Sc5GaN6 (P-62m)

This crystal was derived from AlN (P63mc) by replacing Al by Ga, then replacing 83.3% of the Ga by Sc in an ordered pattern.

Method
The DFT code relaxed the cell in PBEsol, with the DFT code's soft PAW datasets, plane waves to 420 eV, Gaussian smearing of 0.02 eV. That geometry also served for the hybrid HSE03.

Computing times, on virtual CPUs of a shared Intel Xeon (Granite Rapids) server
Method | k-points | One run
PBEsol | 5×5×5 | 48 s on 1 CPU
HSE03 | 3×3×3 | 95 s on 1 CPU
One run is the wall time to compute the 12-atom cell from scratch, at fixed geometry with those k-points, plus any analysis of its bands, orbitals and charges, which differs between methods.

The cell's proportions changed by 33% as it relaxed.

Structure
The crystal is hexagonal (P-62m). Its primitive cell in fractional coordinates:
a, b, c = 4.456, 6.304, 6.304 Å; α, β, γ = 60°, 90°, 90°
N 0.06 0.3455 0.6545
N 0.06 0.6667 0.0121
N 0.06 0.9879 0.3333
N 0.56 0 0.6667
N 0.56 0.3333 0
N 0.56 0.6667 0.3333
Sc 0.56 0.3413 0.6587
Sc 0.56 0.6667 0.0079
Sc 0.56 0.9921 0.3333
Sc 0.06 0 0.6667
Sc 0.06 0.3333 0
Ga 0.06 0.6667 0.3333

Sc has 5 N at 2.05 to 2.23 Å; Ga has 5 N at 2.02 to 2.23 Å.

Properties
Property | Method and value
Band gap (eV) | PBEsol gives 0.73, HSE03 gives 1.70
Formation energy (eV/atom) | PBEsol gives −1.635
Volume per atom (Å³) | PBEsol gives 12.78
Bulk modulus (GPa) | PBEsol gives 173
Harmonic-mean electron mass (m_e) | PBEsol gives 0.442
Harmonic-mean hole mass (m_e) | PBEsol gives 0.37
Shear modulus (GPa) | PBEsol gives 70
Debye temperature from elasticity (K) | PBEsol gives 588

In PBEsol the gap is direct in this ordered cell; the valence edge is mainly N p; the conduction edge is mainly Sc d.

Stability
At 0 K, PBEsol finds no imaginary vibration at the zone centre.